Relaxed structures: Sr2Ag3AlSn4

In Sr2Ag3AlSn4, a fraction x of the Al atoms was replaced by Ga. Every composition used one cell of 20 atoms with 2 of these sites, and the atoms and the lattice relaxed.

Sr2Ag3AlSn4 (P-4m2), relaxed in r2SCAN (VASP):
{"group": "P-4m2", "cell": {"a": 4.543, "c": 12.261}, "sites": [["Ag", "1a", 0, 0, 0], ["Ag", "2g", 0, 0.5, 0.3565], ["Al", "1b", 0.5, 0.5, 0], ["Sn", "1c", 0.5, 0.5, 0.5], ["Sn", "1d", 0, 0, 0.5], ["Sn", "2g", 0, 0.5, 0.1351], ["Sr", "2g", 0, 0.5, 0.7498]]}

Sr2Ag3AlSn4 (P-4m2), relaxed in PBEsol (VASP):
{"group": "P-4m2", "cell": {"a": 4.498, "c": 12.146}, "sites": [["Ag", "1a", 0, 0, 0], ["Ag", "2g", 0, 0.5, 0.3569], ["Al", "1b", 0.5, 0.5, 0], ["Sn", "1c", 0.5, 0.5, 0.5], ["Sn", "1d", 0, 0, 0.5], ["Sn", "2g", 0, 0.5, 0.136], ["Sr", "2g", 0, 0.5, 0.7507]]}

Sr4Ag6AlGaSn8 (I-42m), unstable to distortion according to a learned potential, relaxed in PBEsol (VASP):
{"group": "I-42m", "cell": {"a": 6.373, "c": 24.211}, "sites": [["Ag", "4c", 0, 0.5, 0], ["Ag", "8i", 0.249, 0.249, 0.1785], ["Al", "2b", 0, 0, 0.5], ["Ga", "2a", 0, 0, 0], ["Sn", "4d", 0, 0.5, 0.25], ["Sn", "4e", 0, 0, 0.2505], ["Sn", "8i", 0.25, 0.25, 0.5678], ["Sr", "8i", 0.2495, 0.2495, 0.8757]]}

Sr2Ag3GaSn4 (P-4m2), relaxed in r2SCAN (VASP):
{"group": "P-4m2", "cell": {"a": 4.564, "c": 12.171}, "sites": [["Ag", "1a", 0, 0, 0], ["Ag", "2g", 0, 0.5, 0.3569], ["Ga", "1b", 0.5, 0.5, 0], ["Sn", "1c", 0.5, 0.5, 0.5], ["Sn", "1d", 0, 0, 0.5], ["Sn", "2g", 0, 0.5, 0.1343], ["Sr", "2g", 0, 0.5, 0.7515]]}

Sr2Ag3GaSn4 (P-4m2), relaxed in PBEsol (VASP):
{"group": "P-4m2", "cell": {"a": 4.518, "c": 12.052}, "sites": [["Ag", "1a", 0, 0, 0], ["Ag", "2g", 0, 0.5, 0.3573], ["Ga", "1b", 0.5, 0.5, 0], ["Sn", "1c", 0.5, 0.5, 0.5], ["Sn", "1d", 0, 0, 0.5], ["Sn", "2g", 0, 0.5, 0.135], ["Sr", "2g", 0, 0.5, 0.7523]]}
